Orthorhombic KAlTi2O6 from first principles

KAlTi2O6 was built from KLaHf2O6 (Pmm2; itself made from BaTiO3 by substitution) by replacing Hf by Ti, then replacing La by Al.

Method
GPAW relaxed the cell in PBEsol, with GPAW's PBE PAW data sets, plane waves to 800 eV, Gaussian smearing of 0.02 eV. That geometry also served for local-orbital PBEsol+U (SIESTA; U = 3 eV on Ti 3d). A copy was also relaxed with the machine-learned potential SevenNet-0.

Computing times, on virtual CPUs of a shared server
Method | k-points | One run
PBEsol (GPAW) | 7×3×7 | 3.9 min on 2 CPUs
PBEsol+U (SIESTA) | 7×3×7 | not given
r2SCAN (VASP) | 7×3×7 | not given
SevenNet-0 | n/a | under 1 s on 1 CPU
One run is the wall time to compute the 10-atom cell from scratch, at fixed geometry with those k-points, plus any analysis of its bands, orbitals and charges, which differs between methods.

An atom moved by 1.5 Å as the cell relaxed, so its bonds may not be those that it was built with. The cell's proportions changed by 24% as it relaxed.

Properties
Property | Method and value
Band gap (eV) | PBEsol gives 3.24, PBEsol+U gives 3.53
Formation energy (eV/atom) | PBEsol gives −2.712, SevenNet-0 gives −2.750
Volume per atom (Å³) | PBEsol gives 13.35, SevenNet-0 gives 14.74
Bulk modulus (GPa) | SevenNet-0 gives 38
Harmonic-mean electron mass (m_e) | PBEsol+U gives 0.982

In PBEsol the gap is indirect; the valence edge is mainly O p; the conduction edge is mainly Ti d. LDA in the program VASP has no result, as it relaxes the crystal to another structure.

Stability
At 0 K, SevenNet-0 finds no imaginary vibration in a supercell of 40 atoms.

Structure
The crystal is orthorhombic (Pmm2). Its primitive cell in extended XYZ format, in Å:
10
Lattice="-3.7149 0 0 0 7.816 0 0 0 -4.5973" pbc="T T T"
O -1.857 6.102 -0.027
O 0 0 -4.367
O 0 5.862 -2.223
O -1.857 1.714 -0.027
O 0 3.908 -0.218
O 0 1.954 -2.223
K -1.857 3.908 -2.791
Al -1.857 0 -4.157
Ti 0 5.749 -0.535
Ti 0 2.067 -0.535

K has 8 O at 2.75 to 2.86 Å; Ti has 5 O at 1.69 to 2.20 Å; Al has 4 O at 1.78 to 1.87 Å.